Relaxed structures: In3P2As

In In3P2As, every In atom was replaced by Al or Ga. Each began in the structure of In3P2As, and the atoms and the lattice relaxed within its symmetry.

In3P2As (I-4m2), relaxed in WC (GPAW):
{"group": "I-4m2", "cell": {"a": 4.203, "c": 17.785}, "sites": [["As", "2d", 0, 0.5, 0.75], ["In", "2a", 0, 0, 0], ["In", "4e", 0, 0, 0.3371], ["P", "4f", 0, 0.5, 0.0814]]}

In3P2As (I-4m2), relaxed in rev-vdW-DF2 (CP2K):
{"group": "I-4m2", "cell": {"a": 4.267, "c": 18.065}, "sites": [["As", "2d", 0, 0.5, 0.75], ["In", "2a", 0, 0, 0], ["In", "4e", 0, 0, 0.3373], ["P", "4f", 0, 0.5, 0.0813]]}

Al3P2As (I-4m2), relaxed in rev-vdW-DF2 (CP2K):
{"group": "I-4m2", "cell": {"a": 3.938, "c": 16.697}, "sites": [["Al", "2a", 0, 0, 0], ["Al", "4e", 0, 0, 0.3375], ["As", "2d", 0, 0.5, 0.75], ["P", "4f", 0, 0.5, 0.0812]]}

Ga3P2As (I-4m2), relaxed in PBE (VASP):
{"group": "I-4m2", "cell": {"a": 3.951, "c": 16.731}, "sites": [["As", "2d", 0, 0.5, 0.75], ["Ga", "2a", 0, 0, 0], ["Ga", "4e", 0, 0, 0.3375], ["P", "4f", 0, 0.5, 0.0813]]}

Ga3P2As (I-4m2), held on the lattice of In3P2As, relaxed in PBE (VASP):
{"group": "I-4m2", "cell": {"a": 4.27, "c": 18.077}, "sites": [["As", "2d", 0, 0.5, 0.75], ["Ga", "2a", 0, 0, 0], ["Ga", "4e", 0, 0, 0.3373], ["P", "4f", 0, 0.5, 0.0812]]}

Ga3P2As (I-4m2), held on the lattice of In3P2As, relaxed in r2SCAN (VASP):
{"group": "I-4m2", "cell": {"a": 4.225, "c": 17.896}, "sites": [["As", "2d", 0, 0.5, 0.75], ["Ga", "2a", 0, 0, 0], ["Ga", "4e", 0, 0, 0.337], ["P", "4f", 0, 0.5, 0.0814]]}
